Relaxed structures: HfGeSi4N8

One point defect at a time was put into HfGeSi4N8: Ge-on-Si antisite; H interstitial. The perfect cell has 28 atoms. Its lattice was held, and the atoms relaxed.

A neutral Ge-on-Si antisite in HfGeSi4N8 (I-4), 28-atom cell, relaxed in PBEsol (GPAW):
28
Lattice="0 0 -6.6019 0 6.7642 0 6.7642 0 0" pbc="T T T"
Ge 6.757 0.035 -6.562
N 5.226 3.671 -6.001
N 1.561 3.057 -5.918
Si 2.652 1.742 -5.76
Si 4.156 5.008 -5.771
N 1.673 0.235 -5.657
N 5.1 6.528 -5.652
Hf 6.753 3.368 -4.734
N 3.661 1.812 -4.321
N 3.126 4.937 -4.334
Si 5.037 0.705 -4.14
Si 1.725 6.035 -4.141
N 6.502 1.552 -3.894
N 0.253 5.185 -3.887
Ge 3.391 3.373 -3.307
N 1.818 0.26 -2.711
N 4.924 6.481 -2.725
Si 0.734 1.579 -2.486
N 1.7 3.09 -2.453
Si 5.997 5.167 -2.483
N 5.056 3.629 -2.374
Hf 3.387 0.03 -1.498
N 6.502 1.578 -1.023
N 0.188 5.27 -1.023
Si 5.107 2.69 -0.835
Ge 1.64 4.087 -0.842
N 3.635 1.825 -0.59
N 3.2 5.006 -0.605

A neutral H interstitial in HfGeSi4N8 (I-4), 28-atom cell, relaxed in PBEsol (GPAW):
29
Lattice="0 0 -6.6019 0 6.7642 0 6.7642 0 0" pbc="T T T"
H 4.598 0.521 -6.239
N 1.846 3.171 -5.957
N 4.799 3.693 -5.945
Si 2.618 1.671 -5.706
Si 3.925 5.138 -5.725
N 5.092 6.587 -5.584
N 1.499 0.318 -5.52
Hf 6.702 3.416 -5.248
N 3.584 1.685 -4.181
N 3.028 5.152 -4.177
Si 1.479 6.075 -4.091
Si 5.135 0.797 -4.043
N 6.411 1.935 -3.883
N 0.176 4.947 -3.924
Ge 3.317 3.422 -3.365
N 1.409 0.295 -2.637
N 5.175 6.539 -2.648
Si 0.617 1.839 -2.432
Si 5.996 5.014 -2.443
N 1.838 3.116 -2.272
N 4.798 3.716 -2.271
Hf 3.29 0.049 -1.887
N 6.477 1.964 -0.875
N 0.162 4.881 -0.893
Si 4.903 2.756 -0.813
Si 1.742 4.102 -0.826
N 2.991 5.302 -0.588
N 3.671 1.522 -0.527
Ge 0.073 0.021 -0.194
